Relaxed structures: Fe3Co

The amount of Ni in Fe3Co was varied, by putting it in place of one Co atom in cells of 32 and 16 atoms. In each cell the atoms and the lattice relaxed.

Fe3Co (Pmma), spin-polarized, relaxed in PBEsol (VASP):
{"group": "Pmma", "cell": {"a": 3.958, "b": 2.792, "c": 7.941}, "sites": [["Co", "2f", 0.25, 0.5, 0.376], ["Fe", "2e", 0.25, 0, 0.1257], ["Fe", "2e", 0.25, 0, 0.625], ["Fe", "2f", 0.25, 0.5, 0.8747]]}

Ni substituting for Co in Fe3Co (Pmma), 12.5% Ni, spin-polarized, relaxed in PBEsol (VASP):
{"group": "Fmm2", "cell": {"a": 7.921, "b": 11.173, "c": 15.88}, "sites": [["Co", "4a", 0, 0, 0.438], ["Co", "8b", 0.25, 0.25, 0.0621], ["Co", "8c", 0, 0.2485, 0.938], ["Co", "8d", 0.249, 0, 0.0615], ["Fe", "4a", 0, 0, 0.1876], ["Fe", "4a", 0, 0, 0.687], ["Fe", "8b", 0.25, 0.25, 0.3126], ["Fe", "8c", 0, 0.1248, 0.3128], ["Fe", "8c", 0, 0.1249, 0.5625], ["Fe", "8c", 0, 0.1257, 0.0634], ["Fe", "8c", 0, 0.1258, 0.812], ["Fe", "8c", 0, 0.25, 0.6873], ["Fe", "8d", 0.2491, 0, 0.8131], ["Fe", "16e", 0.2479, 0.1258, 0.4374], ["Fe", "16e", 0.25, 0.1248, 0.6872], ["Ni", "4a", 0, 0, 0.9382]]}

Ni substituting for Co in Fe3Co (Pmma), 25% Ni, spin-polarized, relaxed in PBEsol (VASP):
16
Lattice="-3.9602 2.7985 0 3.9602 2.7985 0 0 2.7985 -7.9386" pbc="T T T"
Fe -0.99 4.198 -6.948
Fe -2.97 5.597 -6.942
Fe 0.99 5.597 -6.942
Fe -0.99 6.996 -6.939
Fe -0.99 2.811 -4.975
Fe -0.99 5.585 -4.975
Co -2.982 4.198 -4.947
Co 1.002 4.198 -4.947
Fe 0.99 2.799 -2.975
Co -0.99 4.198 -2.985
Ni 2.97 4.198 -2.986
Fe 0.99 5.597 -2.975
Fe 0.98 1.399 -1
Fe -0.99 2.812 -0.986
Fe 2.97 2.785 -0.986
Fe 1 4.198 -1
